Crystal record: CaNiAgGe (P4/nmm)

The starting structure is a calculated one from the Alexandria database (agm005215153).

How was it computed?
We optimised the atoms and lattice with plane-wave r2SCAN in our DFT code, keeping the symmetry. We then ran the hybrid HSE06 (our DFT code) on the result. For comparison we relaxed it with PBEsol (our DFT code) and the machine-learned potential PET-OMat-S.

Computing times, on virtual CPUs of a shared AMD EPYC server
Method | k-points | One run
r2SCAN (our DFT code) | 9×9×4 | 57 s on 1 CPU
r2SCAN (VASP) | 9×9×4 | not given
PBEsol (our DFT code) | 9×9×4 | 49 s on 1 CPU
MS1 (VASP) | 9×9×4 | not given
r2SCAN (our DFT code, second run) | 9×9×4 | 41 s on 1 CPU
HSE06 (our DFT code) | 9×9×4 | 70 s on 8 CPUs
PET-OMat-S | n/a | under 1 s on 1 CPU
One run is the wall time to compute the 8-atom cell from scratch, at fixed geometry with those k-points, plus any analysis of its bands, orbitals and charges, which differs between methods.

The properties listed below are for a state with no moment on Ni. HSE06 tends to make a metal's bands too wide and its moments too large, so a GGA is often nearer to measurement. The density of states is a broadened average over interpolated bands, and can be 20% or more from the value at the Fermi level itself.

What does the calculation predict?
Property | Method and value
Formation energy (eV/atom) | r2SCAN gives −0.356, PBEsol gives −0.363, PET-OMat-S gives −0.367
Volume per atom (Å³) | r2SCAN gives 19.72, PBEsol gives 19.10, PET-OMat-S gives 20.14
Bulk modulus (GPa) | PBEsol gives 58, PET-OMat-S gives 53
Density of states at E_F (states/eV per atom) | r2SCAN gives 0.62, HSE06 gives 0.51, PBEsol gives 0.62
Shear modulus (GPa) | PBEsol gives 16, PET-OMat-S gives 15
Debye temperature from elasticity (K) | PBEsol gives 203, PET-OMat-S gives 196
Highest phonon at Γ (cm⁻¹) | PBEsol gives 263, PET-OMat-S gives 251

It has no band gap in r2SCAN. It has none in HSE06 either.

What is known of its stability?
At 0 K, PBEsol finds no imaginary vibration at the zone centre.

Where are the atoms?
The crystal is tetragonal, P4/nmm (No. 129, origin choice 1), with a = 3.967 Å, c = 10.026 Å. Its sites are Ca 2c (1/2, 0, 0.2461); Ni 2a (0, 0, 0); Ge 2c (0, 1/2, 0.1238); Ag 2b (0, 0, 1/2).